Tetragonal CaSnZr2O6 from first principles

CaSnZr2O6 was modelled from PbSnZr2O6 (P4/mmm; itself made from PbTiO3 by substitution) by replacing Pb by Ca.

The geometry is from PBEsol (ABINIT, 42 Ha cutoff) under symmetry constraints. Single-point runs followed with r2SCAN (VASP) and PBE (VASP). Values from the machine-learned potential SevenNet-l3i5 follow a separate relaxation.

Computing times, on virtual CPUs of a shared server
Method | k-points | One run
PBEsol (ABINIT) | 6×6×3 | 3 min on 16 CPUs
PBE (VASP) | 6×6×3 | not given
r2SCAN (VASP) | 6×6×3 | not given
SevenNet-l3i5 | n/a | 1.2 s on 1 CPU
One run is the wall time to compute the 10-atom cell from scratch, at fixed geometry with those k-points, plus any analysis of its bands, orbitals and charges, which differs between methods.

A machine-learned potential finds that this structure, once disturbed, distorts and gains at least 135 meV per atom.

Tetragonal, P4/mmm (No. 123), with a = 4.108 Å, c = 8.229 Å
O 4i (0, 1/2, 0.239), 1c (1/2, 1/2, 0), 1d (1/2, 1/2, 1/2)
Zr 2h (1/2, 1/2, 0.247)
Sn 1b (0, 0, 1/2)
Ca 1a (0, 0, 0)

Zr has 6 O at 2.04 to 2.08 Å.

Property | Method and value
Band gap (eV) | r2SCAN gives 3.09, PBE gives 2.70
Formation energy (eV/atom) | SevenNet-l3i5 gives −2.659
Volume per atom (Å³) | PBEsol gives 13.89, SevenNet-l3i5 gives 14.59
Harmonic-mean electron mass (m_e) | PBE gives 0.711

At 0 K, SevenNet-l3i5 finds it unstable, with imaginary vibration at the zone centre (down to 179i cm⁻¹).